Relaxed structures: NbN

The crystal structure of NbN was changed from P63/mmc to NiAs type, WC type or P63mc. The composition was held, and the atoms and the lattice relaxed within each structure's symmetry.

NbN (P63/mmc), started as P63/mmc, unstable to distortion according to a learned potential, relaxed in PBE (VASP):
{"group": "P6_3/mmc", "cell": {"a": 2.99, "c": 11.249}, "sites": [["N", "2a", 0, 0, 0], ["N", "2d", "1/3", "2/3", 0.75], ["Nb", "4f", "1/3", "2/3", 0.122]]}
